Relaxed structures: MgSe

Biaxial strain was applied to MgSe in the (111) plane. Positive strain is tensile. The atoms and the rest of the lattice relaxed, so that the only stress is the imposed one.

MgSe (F-43m), -1.2% biaxial strain in the (111) plane, relaxed in TM (VASP):
{"group": "R3m", "cell": {"a": 4.135, "c": 10.355}, "sites": [["Mg", "3a", 0, 0, 0.0015], ["Se", "3a", 0, 0, 0.2485]]}

MgSe (F-43m), -1.2% biaxial strain in the (111) plane, relaxed in r2SCAN+D3(BJ) (our DFT code):
{"group": "R3m", "cell": {"a": 4.132, "c": 10.341}, "sites": [["Mg", "3a", 0, 0, 0.0014], ["Se", "3a", 0, 0, 0.2486]]}

MgSe (F-43m), +1.2% biaxial strain in the (111) plane, relaxed in TM (VASP):
{"group": "R3m", "cell": {"a": 4.235, "c": 10.146}, "sites": [["Mg", "3a", 0, 0, 0.9985], ["Se", "3a", 0, 0, 0.2515]]}

MgSe (F-43m), +1.2% biaxial strain in the (111) plane, relaxed in r2SCAN+D3(BJ) (our DFT code):
{"group": "R3m", "cell": {"a": 4.232, "c": 10.147}, "sites": [["Mg", "3a", 0, 0, 0.0014], ["Se", "3a", 0, 0, 0.7486]]}

MgSe (F-43m), +2.4% biaxial strain in the (111) plane, relaxed in LDA (Quantum ESPRESSO):
{"group": "R3m", "cell": {"a": 4.253, "c": 9.961}, "sites": [["Mg", "3a", 0, 0, 0.997], ["Se", "3a", 0, 0, 0.253]]}

MgSe (F-43m), +2.4% biaxial strain in the (111) plane, relaxed in TM (VASP):
{"group": "R3m", "cell": {"a": 4.285, "c": 10.042}, "sites": [["Mg", "3a", 0, 0, 0.0029], ["Se", "3a", 0, 0, 0.7471]]}

MgSe (F-43m), +2.4% biaxial strain in the (111) plane, relaxed in r2SCAN+D3(BJ) (our DFT code):
{"group": "R3m", "cell": {"a": 4.282, "c": 10.051}, "sites": [["Mg", "3a", 0, 0, 0.9973], ["Se", "3a", 0, 0, 0.2527]]}

MgSe (F-43m), +2.4% biaxial strain in the (111) plane, other dimensions held, relaxed in TM (VASP):
{"group": "R3m", "cell": {"a": 4.285, "c": 10.251}, "sites": [["Mg", "3a", 0, 0, 0.0015], ["Se", "3a", 0, 0, 0.7485]]}

MgSe (F-43m), +2.4% biaxial strain in the (111) plane, other dimensions held, relaxed in r2SCAN+D3(BJ) (our DFT code):
{"group": "R3m", "cell": {"a": 4.282, "c": 10.244}, "sites": [["Mg", "3a", 0, 0, 0.9986], ["Se", "3a", 0, 0, 0.2514]]}
